Crystal record: Mg2BeO3 (Cc)

Mg2BeO3 was modelled from Mg2ZnS3 (Cc) by replacing Zn by Be, then replacing S by O.

How was it computed?
HSE06: hybrid DFT, gave the structure
r2SCAN: meta-GGA DFT, relaxed for itself
HSEsol+SOC: hybrid DFT, relaxed for itself

Computing times, on virtual CPUs of a shared Intel Xeon server
Method | k-points | One run
HSE06 | 3×3×3 | 2.5 min on 1 CPU
r2SCAN | 6×6×5 | 3 min on 1 CPU
r2SCAN+D3(BJ)-ATM | 6×6×5 | 91 s on 1 CPU
HSEsol+SOC | 3×3×3 | 2 min on 8 CPUs
One run is the wall time to compute the 12-atom cell from scratch, at fixed geometry with those k-points, plus any analysis of its bands, orbitals and charges, which differs between methods. Semilocal runs correct the energies, forces and stresses of HSE06 and HSEsol+SOC for a coarse k-mesh, and a single run's time leaves them out.

HSEsol is HSE06's screened hybrid on PBEsol in place of PBE. The HSE06 k-mesh is coarse, which can put its gap about 0.05 eV off.

What does the calculation predict?
Band gap (eV): HSE06 gives 5.92, r2SCAN gives 4.96, HSEsol+SOC gives 5.92
Formation energy (eV/atom): HSE06 gives −2.656, r2SCAN gives −2.796
Volume per atom (Å³): HSE06 gives 9.92, r2SCAN gives 9.95, HSEsol+SOC gives 9.76
Harmonic-mean electron mass (m_e): r2SCAN gives 0.395, HSEsol+SOC gives 0.392
Harmonic-mean hole mass (m_e): HSEsol+SOC gives 1.14

In HSE06 the gap is direct.

What is known of its stability?
At 0 K, HSE06 finds no imaginary vibration at the zone centre.

Where are the atoms?
The crystal is monoclinic (Cc). Its primitive cell in extended XYZ format, in Å:
12
Lattice="-4.6152 0.7922 -2.4891 4.6152 0.7922 -2.4891 0 -5.1758 -0.0234" pbc="T T T"
Mg -3.851 -4.374 -2.518
Mg 3.851 -1.786 -2.506
Mg -2.204 -1.793 -2.509
Mg 2.204 0.794 -2.497
O -0.807 0.784 -4.18
O 0.807 -1.803 -4.192
O 2.122 -2.522 -1.942
O -2.122 0.066 -1.93
O 0.574 -0.191 -1.978
O -0.574 -2.779 -1.99
Be -0.735 0.757 -2.518
Be 0.735 -1.831 -2.53

Mg has 4 O at 1.94 to 1.99 Å; Be has 4 O at 1.66 to 1.74 Å.